Relaxed structures: SrPt2GaAl

In SrPt2GaAl, every Pt atom was replaced by Ni, Pd or Au. Each began in the structure of SrPt2GaAl, and the atoms and the lattice relaxed within its symmetry.

SrPt2GaAl (I-4m2), relaxed in PBEsol (our DFT code):
{"group": "I-4m2", "cell": {"a": 4.205, "c": 11.067}, "sites": [["Al", "2c", 0, 0.5, 0.25], ["Ga", "2d", 0, 0.5, 0.75], ["Pt", "4e", 0, 0, 0.3769], ["Sr", "2a", 0, 0, 0]]}

SrPt2GaAl (I-4m2), relaxed in OFR2 (VASP):
{"group": "I-4m2", "cell": {"a": 4.215, "c": 11.042}, "sites": [["Al", "2c", 0, 0.5, 0.25], ["Ga", "2d", 0, 0.5, 0.75], ["Pt", "4e", 0, 0, 0.3758], ["Sr", "2a", 0, 0, 0]]}

SrNi2GaAl (I-4m2), relaxed in PBEsol (our DFT code):
{"group": "I-4m2", "cell": {"a": 4.081, "c": 10.358}, "sites": [["Al", "2c", 0, 0.5, 0.25], ["Ga", "2d", 0, 0.5, 0.75], ["Ni", "4e", 0, 0, 0.3813], ["Sr", "2a", 0, 0, 0]]}

SrNi2GaAl (I-4m2), relaxed in OFR2 (VASP):
{"group": "I-4m2", "cell": {"a": 4.089, "c": 10.342}, "sites": [["Al", "2c", 0, 0.5, 0.25], ["Ga", "2d", 0, 0.5, 0.75], ["Ni", "4e", 0, 0, 0.3804], ["Sr", "2a", 0, 0, 0]]}

SrPd2GaAl (I-4m2), relaxed in PBEsol (our DFT code):
{"group": "I-4m2", "cell": {"a": 4.225, "c": 11.053}, "sites": [["Al", "2c", 0, 0.5, 0.25], ["Ga", "2d", 0, 0.5, 0.75], ["Pd", "4e", 0, 0, 0.3753], ["Sr", "2a", 0, 0, 0]]}

SrPd2GaAl (I-4m2), relaxed in OFR2 (VASP):
{"group": "I-4m2", "cell": {"a": 4.239, "c": 11.017}, "sites": [["Al", "2c", 0, 0.5, 0.25], ["Ga", "2d", 0, 0.5, 0.75], ["Pd", "4e", 0, 0, 0.3743], ["Sr", "2a", 0, 0, 0]]}

SrAu2GaAl (I-4m2), relaxed in PBEsol (our DFT code):
{"group": "I-4m2", "cell": {"a": 4.329, "c": 11.25}, "sites": [["Al", "2c", 0, 0.5, 0.25], ["Au", "4e", 0, 0, 0.3762], ["Ga", "2d", 0, 0.5, 0.75], ["Sr", "2a", 0, 0, 0]]}

SrAu2GaAl (I-4m2), relaxed in OFR2 (VASP):
{"group": "I-4m2", "cell": {"a": 4.343, "c": 11.17}, "sites": [["Al", "2c", 0, 0.5, 0.25], ["Au", "4e", 0, 0, 0.3746], ["Ga", "2d", 0, 0.5, 0.75], ["Sr", "2a", 0, 0, 0]]}

SrAu2GaAl (I-4m2), held on the lattice of SrPt2GaAl, relaxed in r2SCAN (our DFT code):
{"group": "I-4m2", "cell": {"a": 4.23, "c": 11.142}, "sites": [["Al", "2c", 0, 0.5, 0.25], ["Au", "4e", 0, 0, 0.3775], ["Ga", "2d", 0, 0.5, 0.75], ["Sr", "2a", 0, 0, 0]]}

SrAu2GaAl (I-4m2), held on the lattice of SrPt2GaAl, relaxed in PBEsol (our DFT code):
{"group": "I-4m2", "cell": {"a": 4.205, "c": 11.067}, "sites": [["Al", "2c", 0, 0.5, 0.25], ["Au", "4e", 0, 0, 0.3786], ["Ga", "2d", 0, 0.5, 0.75], ["Sr", "2a", 0, 0, 0]]}

SrAu2GaAl (I-4m2), held on the lattice of SrPt2GaAl, relaxed in OFR2 (VASP):
{"group": "I-4m2", "cell": {"a": 4.215, "c": 11.042}, "sites": [["Al", "2c", 0, 0.5, 0.25], ["Au", "4e", 0, 0, 0.3777], ["Ga", "2d", 0, 0.5, 0.75], ["Sr", "2a", 0, 0, 0]]}
